Relaxed structures: Ta2NbN3

The amount of C in Ta2NbN3 was varied, by putting it in place of one N atom (next to 1 Nb and 5 Ta) in cells of 36, 18 and 12 atoms. In each cell the atoms and the lattice relaxed.

Ta2NbN3 (Cm), relaxed in PBEsol (Quantum ESPRESSO):
{"group": "Cm", "cell": {"a": 7.653, "b": 2.927, "c": 5.824, "beta": 102.0}, "sites": [["N", "2a", 0.1113, 0, 0.7758], ["N", "2a", 0.2784, 0.5, 0.4472], ["N", "2a", 0.4437, 0, 0.1103], ["Nb", "2a", 0.1663, 0, 0.1673], ["Ta", "2a", 0.3337, 0.5, 0.8338], ["Ta", "2a", 0.5, 0, 0.4989]]}

C substituting for N (next to 1 Nb and 5 Ta) in Ta2NbN3 (Cm), 5.56% C, relaxed in PBEsol (Quantum ESPRESSO):
36
Lattice="2.6174 4.3992 5.6894 2.6174 -4.3992 5.6894 7.6535 0 -0.0266" pbc="T T T"
Ta 1.068 0 0.942
C 6.53 0 1.25
Ta 7.045 -1.465 2.826
Ta 3.22 0 2.845
Ta 7.045 1.465 2.826
N 4.849 -1.471 3.139
N 8.688 0 3.126
N 4.849 1.471 3.139
Nb 5.374 -2.932 4.727
Nb 9.201 -1.465 4.713
Nb 5.374 0 4.726
Nb 9.201 1.465 4.713
Nb 5.374 2.932 4.727
N 7.008 -1.46 5.046
N 7.008 1.46 5.046
N 3.187 -2.929 5.054
N 3.182 0 5.059
N 3.187 2.929 5.054
Ta 7.519 -2.933 6.623
Ta 3.689 -1.467 6.633
Ta 7.516 0 6.62
Ta 3.689 1.467 6.633
Ta 7.519 2.933 6.623
N 9.148 -1.457 6.945
N 9.148 1.457 6.945
N 5.318 -2.929 6.962
N 5.321 0 6.958
N 5.318 2.929 6.962
Ta 5.838 -1.466 8.534
Ta 9.666 0 8.52
Ta 5.838 1.466 8.534
N 11.301 -1.468 8.806
N 7.472 0 8.823
N 11.301 1.468 8.806
Nb 11.82 0 10.404
N 9.62 0 10.73

C substituting for N (next to 1 Nb and 5 Ta) in Ta2NbN3 (Cm), 11.1% C, relaxed in PBEsol (Quantum ESPRESSO):
18
Lattice="-3.8276 -4.4084 0.019 -3.8276 4.4084 0.019 1.2181 0 -5.707" pbc="T T T"
Ta -1.536 -1.47 -4.743
Ta -5.371 0 -4.728
Ta -1.536 1.47 -4.743
N -3.738 -1.463 -4.398
C 0.092 0 -4.429
N -3.738 1.463 -4.398
Ta -3.222 -2.94 -2.833
Ta -3.219 0 -2.829
Ta -3.222 2.94 -2.833
N -1.589 -1.477 -2.539
N -5.406 0 -2.516
N -1.589 1.477 -2.539
Nb -4.896 -1.47 -0.928
Nb -1.066 0 -0.947
Nb -4.896 1.47 -0.928
N -3.257 -2.941 -0.618
N -3.267 0 -0.618
N -3.257 2.941 -0.618

C substituting for N (next to 1 Nb and 5 Ta) in Ta2NbN3 (Cm), 16.7% C, relaxed in PBEsol (Quantum ESPRESSO):
12
Lattice="-3.8296 1.4721 0.023 3.8297 4.4165 -0.0229 -2.6051 -1.4723 -5.6878" pbc="T T T"
Ta -5.362 0.003 -4.719
Ta -1.534 1.471 -4.746
C -3.735 1.466 -4.403
N 0.093 2.951 -4.418
Ta 0.606 1.468 -2.852
Ta -3.219 0.003 -2.833
N -1.585 1.473 -2.531
N -1.582 4.415 -2.539
Nb -1.067 0 -0.948
Nb -1.066 2.943 -0.943
N 0.565 1.465 -0.637
N 0.572 4.423 -0.644
